Relaxed structures: La4Y2O9

Films of La4Y2O9 were cut with (001) or (100) faces. Each has the bulk's composition, and bare surfaces. Indices refer to the conventional cell of the ordered crystal (C2/m). The in-plane lattice was held at the bulk's, and all atoms relaxed.

La4Y2O9 (C2/m), relaxed in WC (SIESTA):
{"group": "C2/m", "cell": {"a": 13.65, "b": 3.849, "c": 8.901, "beta": 102.44}, "sites": [["La", "4i", 0.0246, 0, 0.2929], ["La", "4i", 0.2048, 0.5, 0.6464], ["O", "2a", 0, 0, 0], ["O", "4i", 0.073, 0.5, 0.7802], ["O", "4i", 0.1113, 0, 0.5566], ["O", "4i", 0.159, 0.5, 0.3029], ["O", "4i", 0.2225, 0, 0.0897], ["Y", "4i", 0.1427, 0.5, 0.0278]]}

The (001) surface of La4Y2O9 (C2/m), 8.8 Å film, relaxed in PBE (Quantum ESPRESSO):
15
Lattice="7.2206 -0.0004 0 -1.0356 3.7265 0 0 0 20.8075" pbc="T T F"
O 0.203 0.056 6.657
La 0.759 2.218 7.279
O 3.253 0.904 7.791
La 4.399 3.23 7.927
O 6.061 1.684 8.559
O 1.332 2.377 9.571
Y 2.789 0.775 10.112
O 4.168 3.166 10.404
Y 6.584 1.83 10.696
O 0.82 0.228 11.236
O 3.312 0.92 12.249
La 3.938 3.102 12.881
O 6.12 1.701 13.017
La 1.393 0.387 13.528
O 1.949 2.549 14.151

The (001) surface of La4Y2O9 (C2/m), 8.8 Å film, relaxed in WC (SIESTA):
15
Lattice="7.0894 -0.0273 0 -1.0307 3.7086 0 0 0 20.8075" pbc="T T F"
O 0.17 0.047 6.68
La 0.745 2.204 7.302
O 3.141 0.873 7.794
La 4.282 3.188 7.93
O 5.921 1.646 8.568
O 1.301 2.359 9.584
Y 2.749 0.764 10.119
O 4.081 3.132 10.404
Y 6.444 1.791 10.689
O 0.802 0.223 11.223
O 3.271 0.909 12.24
La 3.879 3.076 12.878
O 6.052 1.682 13.013
La 1.358 0.378 13.505
O 1.933 2.535 14.128

The (100) surface of La4Y2O9 (C2/m), 13.5 Å film, relaxed in PBE (Quantum ESPRESSO):
30
Lattice="3.8677 0 0 0 9.0445 0 0 0 25.8047" pbc="T T F"
O 1.934 7.782 6.489
La 0 2.718 7.007
Y 0 7.588 7.385
O 0 4.985 7.622
O 1.934 2.792 8.087
O 0 0.706 8.234
La 1.934 4.987 9.228
O 1.934 7.424 9.578
La 1.934 0.853 9.773
O 0 5.183 10.575
O 1.934 2.952 11.127
O 0 0.508 11.473
Y 0 7.215 11.477
La 0 3.581 12.301
O 1.934 7.538 12.544
O 0 5.724 13.261
La 1.934 0.636 13.504
O 1.934 3.708 14.332
Y 1.934 6.047 14.328
O 0 1.265 14.678
O 1.934 8.078 15.23
La 0 3.364 16.031
O 0 5.838 16.227
La 0 8.274 16.577
O 1.934 3.511 17.571
O 0 1.425 17.718
O 1.934 8.277 18.183
Y 1.934 5.673 18.42
La 1.934 1.499 18.798
O 0 5.479 19.316

The (100) surface of La4Y2O9 (C2/m), 13.5 Å film, relaxed in WC (SIESTA):
30
Lattice="3.8492 0 0 0 8.9018 0 0 0 25.8047" pbc="T T F"
O 1.925 7.623 6.636
La 0 2.617 7.049
Y 0 7.402 7.524
O 0 4.852 7.695
O 1.925 2.69 8.128
O 0 0.665 8.336
La 1.925 4.84 9.294
O 1.925 7.286 9.653
La 1.925 0.834 9.819
O 0 5.093 10.61
O 1.925 2.939 11.073
Y 0 7.101 11.497
O 0 0.566 11.572
La 0 3.489 12.306
O 1.925 7.424 12.548
O 0 5.628 13.257
La 1.925 0.662 13.499
O 1.925 3.584 14.233
Y 1.925 5.951 14.307
O 0 1.211 14.731
O 1.925 7.959 15.194
La 0 3.317 15.986
O 0 5.766 16.152
La 0 8.212 16.511
O 1.925 3.486 17.469
O 0 1.461 17.677
O 1.925 8.201 18.11
Y 1.925 5.65 18.28
La 1.925 1.533 18.755
O 0 5.429 19.169
